Computed properties of NbPt2S5Se (P3m1)

NbPt2S5Se was derived from TiPt2S5Se (P3m1; itself made from PtS2 by substitution) by replacing Ti by Nb.

How was it computed?
We optimised the atoms and lattice with plane-wave r2SCAN+D3(BJ) in our DFT code, keeping the symmetry. We then ran the hybrid HSE06+D3(BJ) (VASP) on the result.

Computing times, on virtual CPUs of a shared AMD EPYC server
Method | k-points | One run
r2SCAN+D3(BJ) (our DFT code) | 10×10×2 | 60 s on 1 CPU
LAK (VASP) | 10×10×2 | not given
TM (VASP) | 10×10×2 | not given
HSE06+D3(BJ) (VASP) | 10×10×2 | not given
HSE06+D3(BJ) (our DFT code) | 10×10×2 | 83 s on 4 CPUs
PBEsol+DMFT (w2dynamics) | 12×12×2 | not given
One run is the wall time to compute the 9-atom cell from scratch, at fixed geometry with those k-points, plus any analysis of its bands, orbitals and charges, which differs between methods. HSE06+D3(BJ) (VASP) takes its exact exchange from every second k-point along each axis. DMFT's k-points and times are for primitive cells, which can have fewer atoms, and one run covers its bands and all the iterations of its loop.

The formation energy's elemental references include the S8 molecule. HSE06+D3(BJ) tends to make a metal's bands too wide and its moments too large, so a GGA is often nearer to measurement. The density of states is a broadened average over interpolated bands, and can be 20% or more from the value at the Fermi level itself.

Where are the atoms?
data_NbPt2S5Se
_symmetry_space_group_name_H-M 'P3m1'
_symmetry_Int_Tables_number 156
_cell_length_a 3.511
_cell_length_b 3.511
_cell_length_c 16.452
_cell_angle_alpha 90
_cell_angle_beta 90
_cell_angle_gamma 120
loop_
_atom_site_label
_atom_site_fract_x
_atom_site_fract_y
_atom_site_fract_z
S1 0.6667 0.3333 0.0654
S2 0 0 0.5977
S3 0.6667 0.3333 0.4291
S4 0 0 0.9139
S5 0.6667 0.3333 0.749
Nb1 0.3333 0.6667 0.3411
Se1 0 0 0.2409
Pt1 0.3333 0.6667 0.9894
Pt2 0.3333 0.6667 0.6735

What does the calculation predict?
Property | r2SCAN+D3(BJ) | HSE06+D3(BJ)
Formation energy (eV/atom) | −0.710 | n/a
Volume per atom (Å³) | 19.52 | n/a
Density of states at E_F (states/eV per atom) | 0.26 | 0.19

It has no band gap in r2SCAN+D3(BJ), and the states at the Fermi level are mainly Nb d. It has none in HSE06+D3(BJ) either. The tight-binding model GFN1-xTB disagrees on the density of states at E_F, giving 0.69 states/eV per atom. The hybrid HSE06+D3(BJ) in our DFT code disagrees on the volume per atom, giving 18.03 Å³. Dynamical mean-field theory (PBEsol+DMFT in w2dynamics; U = 3 eV and J = 0.48 eV on Nb d; a static U of 3 eV on S p and 3 eV on Se p) describes the paramagnet at 600 K. Such results depend on U and J, and some true Mott insulators stay metals. The paramagnet is a Fermi liquid. It has a mass enhancement of 1.1 and no large unscreened d moment.

What is known of its stability?
At 0 K, r2SCAN+D3(BJ) finds no imaginary vibration at the zone centre.